SrMn3Pt4O12 (Im-3)

The starting structure is that of CaCu3Pt4O12 (Im-3), with Cu replaced by Mn, and Ca replaced by Sr.

Method
VASP relaxed the atoms and the lattice in PBE+U, with PBE PAW potentials (O, Mn_pv, Sr_sv, Pt), a 520 eV cutoff, Gaussian smearing of 0.05 eV, U = 3.9 eV on Mn d and 4×4×4 k-points along the computed cell's own vectors. r2SCAN was run once at that geometry, with no U, from the same starting spins. The spins are collinear and spin–orbit coupling is left out, so no moment has an orbital part. An atom's moment is the part within a sphere round it, so the atoms' moments needn't add up to the cell's. In a test, such moments on V to Ni lay typically 0.2 to 0.4 μB from measured ordered moments. In a test, a search of spin orders like the one below ended with antiparallel spins for three in four known antiferromagnets, and with parallel ones for seven in eight ferromagnets.

Computing times, on virtual CPUs of a shared server
Method | k-points | Work | Runs | Total CPU time
PBE+U (VASP) | 4×4×4 | 1 cell of 20 atoms, relaxed | 6 | 99 min
r2SCAN (VASP) | 4×4×4 | 1 cell of 20 atoms, fixed geometry | 1 | 38 min
A total includes any relaxation, mostly from another method's geometry, and further runs for band edges, spin states, other properties or references, whose cells and meshes can differ.

A machine-learned potential finds that the relaxed structure, once disturbed, distorts and gains about 7 meV per atom or more. In a metal, r2SCAN tends to overstate moments. The PBE+U formation energy is against the pure elements, each relaxed by the same method but with no U on Mn. It includes the fitted corrections of Wang et al. (2021) that the Materials Project uses: −0.687 eV for each O and −1.668 eV for each Mn. In a test on known compounds, such values lay typically 0.05 eV per atom from measured enthalpies, and over 0.18 in one case of ten. It doesn't show whether the crystal is stable against other compounds.

Results
Property | Method and value
Net spin moment of the 20-atom cell | PBE+U gives 4.92 μB, r2SCAN gives 4.96 μB
Formation energy | PBE+U gives −1.481 eV/atom
Volume | PBE+U gives 11.69 Å³ per atom

In PBE+U the state given has antiparallel spins that don't cancel, and no gap or one of under 0.1 eV. Its spins started with sizes of 5 μB on Mn. The crystal was first relaxed from a start with parallel spins, and one other pattern of signs was then tried at that geometry. That lay 4 meV per atom of Mn below the first state, so it was relaxed in its turn and is the one given. The first had parallel spins, with a net moment of 14.85 μB for this cell. So small a difference leaves the true order open. The relaxation kept the symmetry of the atoms and their starting spins. Any distortions of under 0.02 Å were then averaged out.

Structure
The crystal is cubic (Im-3). Its 20-atom cell in extended XYZ format, in Å:
20
Lattice="-3.8804 3.8804 3.8804 3.8804 -3.8804 3.8804 3.8804 3.8804 -3.8804" pbc="T T T"
O 2.475 1.476 3.88
O 1.405 5.357 0
O 2.475 -1.476 3.88
O 1.405 2.404 0
O 1.476 3.88 2.475
O 5.357 0 1.405
O -1.476 3.88 2.475
O 2.404 0 1.405
O 3.88 2.475 1.476
O 0 1.405 5.357
O 3.88 2.475 -1.476
O 0 1.405 2.404
Mn 0 0 3.88
Mn 0 3.88 0
Mn 3.88 0 0
Sr 0 0 0
Pt 1.94 1.94 -1.94
Pt -1.94 1.94 1.94
Pt 1.94 -1.94 1.94
Pt 1.94 1.94 1.94

Spin moments in μB, in the same order of atoms:
PBE+U: 0.00 0.00 0.00 0.00 0.02 0.02 0.02 0.02 −0.02 −0.02 −0.02 −0.02 4.41 4.41 −4.40 0.00 0.06 0.06 0.06 0.06
r2SCAN: 0.01 0.01 0.01 0.01 0.02 0.02 0.02 0.02 −0.01 −0.01 −0.01 −0.01 4.20 4.20 −4.19 0.00 0.10 0.10 0.10 0.10